Relaxed structures: Rh8Ge

Biaxial strain was applied to Rh8Ge in the (110) plane. Positive strain is tensile. The atoms and the rest of the lattice relaxed, so that the only stress is the imposed one.

Rh8Ge (I4/mmm), -3% biaxial strain in the (110) plane, relaxed in r2SCAN:
{"group": "Fmmm", "cell": {"a": 3.703, "b": 11.058, "c": 11.86}, "sites": [["Ge", "4a", 0, 0, 0], ["Rh", "8h", 0, 0.1597, 0.5], ["Rh", "8i", 0, 0, 0.3275], ["Rh", "16m", 0, 0.1676, 0.1654]]}

Rh8Ge (I4/mmm), -3% biaxial strain in the (110) plane, relaxed in PBEsol:
{"group": "Fmmm", "cell": {"a": 3.686, "b": 11.002, "c": 11.791}, "sites": [["Ge", "4a", 0, 0, 0], ["Rh", "8h", 0, 0.1608, 0.5], ["Rh", "8i", 0, 0, 0.3277], ["Rh", "16m", 0, 0.1676, 0.1658]]}

Rh8Ge (I4/mmm), -1.5% biaxial strain in the (110) plane, relaxed in r2SCAN:
{"group": "Fmmm", "cell": {"a": 3.76, "b": 11.229, "c": 11.634}, "sites": [["Ge", "4a", 0, 0, 0], ["Rh", "8h", 0, 0.1624, 0.5], ["Rh", "8i", 0, 0, 0.3298], ["Rh", "16m", 0, 0.1674, 0.1659]]}

Rh8Ge (I4/mmm), -1.5% biaxial strain in the (110) plane, relaxed in PBEsol:
{"group": "Fmmm", "cell": {"a": 3.743, "b": 11.172, "c": 11.569}, "sites": [["Ge", "4a", 0, 0, 0], ["Rh", "8h", 0, 0.1635, 0.5], ["Rh", "8i", 0, 0, 0.3298], ["Rh", "16m", 0, 0.1674, 0.1662]]}

Rh8Ge (I4/mmm), +1.5% biaxial strain in the (110) plane, relaxed in r2SCAN:
{"group": "Fmmm", "cell": {"a": 3.875, "b": 11.169, "c": 11.571}, "sites": [["Ge", "4a", 0, 0, 0], ["Rh", "8h", 0, 0.1627, 0.5], ["Rh", "8i", 0, 0, 0.328], ["Rh", "16m", 0, 0.1669, 0.1646]]}

Rh8Ge (I4/mmm), +1.5% biaxial strain in the (110) plane, relaxed in PBEsol:
{"group": "Fmmm", "cell": {"a": 3.857, "b": 11.121, "c": 11.512}, "sites": [["Ge", "4a", 0, 0, 0], ["Rh", "8h", 0, 0.164, 0.5], ["Rh", "8i", 0, 0, 0.3284], ["Rh", "16m", 0, 0.1669, 0.1652]]}

Rh8Ge (I4/mmm), +3% biaxial strain in the (110) plane, relaxed in r2SCAN:
{"group": "Fmmm", "cell": {"a": 3.932, "b": 10.944, "c": 11.742}, "sites": [["Ge", "4a", 0, 0, 0], ["Rh", "8h", 0, 0.1591, 0.5], ["Rh", "8i", 0, 0, 0.3237], ["Rh", "16m", 0, 0.1671, 0.1622]]}

Rh8Ge (I4/mmm), +3% biaxial strain in the (110) plane, relaxed in PBEsol:
{"group": "Fmmm", "cell": {"a": 3.914, "b": 10.903, "c": 11.683}, "sites": [["Ge", "4a", 0, 0, 0], ["Rh", "8h", 0, 0.1608, 0.5], ["Rh", "8i", 0, 0, 0.3245], ["Rh", "16m", 0, 0.167, 0.1632]]}

Rh8Ge (I4/mmm), +3% biaxial strain in the (110) plane, other dimensions held, relaxed in r2SCAN:
{"group": "Fmmm", "cell": {"a": 3.932, "b": 11.4, "c": 11.742}, "sites": [["Ge", "4a", 0, 0, 0], ["Rh", "8h", 0, 0.1631, 0.5], ["Rh", "8i", 0, 0, 0.3273], ["Rh", "16m", 0, 0.167, 0.1648]]}

Rh8Ge (I4/mmm), +3% biaxial strain in the (110) plane, other dimensions held, relaxed in PBEsol:
{"group": "Fmmm", "cell": {"a": 3.914, "b": 11.342, "c": 11.683}, "sites": [["Ge", "4a", 0, 0, 0], ["Rh", "8h", 0, 0.1647, 0.5], ["Rh", "8i", 0, 0, 0.3277], ["Rh", "16m", 0, 0.1671, 0.1654]]}
